La3Ag2Ga4 (C2/m)

The starting structure is a calculated one from the Alexandria database (agm003339136).

Method
Structure relaxed by r2SCAN in the program VASP. Also run on that structure: SOGGA (VASP). Relaxed separately: PBEsol (GPAW) and the machine-learned potential PET-OMat-S.

Computing times, on virtual CPUs of a shared Intel Xeon server
Method | k-points | One run
r2SCAN (VASP) | 8×8×4 | not given
r2SCAN (GPAW) | 8×8×4 | 46 min on 8 CPUs
PBEsol (GPAW) | 8×8×4 | 16 min on 8 CPUs
SOGGA (VASP) | 8×8×4 | not given
PET-OMat-S | n/a | under 1 s on 1 CPU
One run is the wall time to compute the 9-atom cell from scratch, at fixed geometry with those k-points, plus any analysis of its bands, orbitals and charges, which differs between methods.

SOGGA is a GGA for solids, which keeps the gradient expansion to second order. The density of states is a broadened average over interpolated bands, and can be 20% or more from the value at the Fermi level itself.

Properties
Property | Method and value
Formation energy (eV/atom) | r2SCAN gives −0.619, PBEsol gives −0.573, PET-OMat-S gives −0.564
Volume per atom (Å³) | r2SCAN gives 23.73, PBEsol gives 22.82, PET-OMat-S gives 24.05
Bulk modulus (GPa) | PET-OMat-S gives 59
Density of states at E_F (states/eV per atom) | r2SCAN gives 0.58, PBEsol gives 0.63, SOGGA gives 0.65
Highest phonon at Γ (cm⁻¹) | PET-OMat-S gives 181

It has no band gap in r2SCAN.

Stability
At 0 K, PBEsol in the program VASP finds no imaginary vibration at the zone centre.

Structure
The crystal is monoclinic (C2/m). Its primitive cell in extended XYZ format, in Å:
9
Lattice="5.6276 -2.3188 0.0604 5.6276 2.3188 0.0604 -3.2753 0 8.1479" pbc="T T T"
Ga -0.889 0 2.988
Ga 8.869 0 5.28
Ga -0.116 0 7.557
Ga 8.096 0 0.712
Ag 2.103 0 5.998
Ag 5.877 0 2.271
La 0 0 0
La 2.571 0 2.827
La 5.409 0 5.442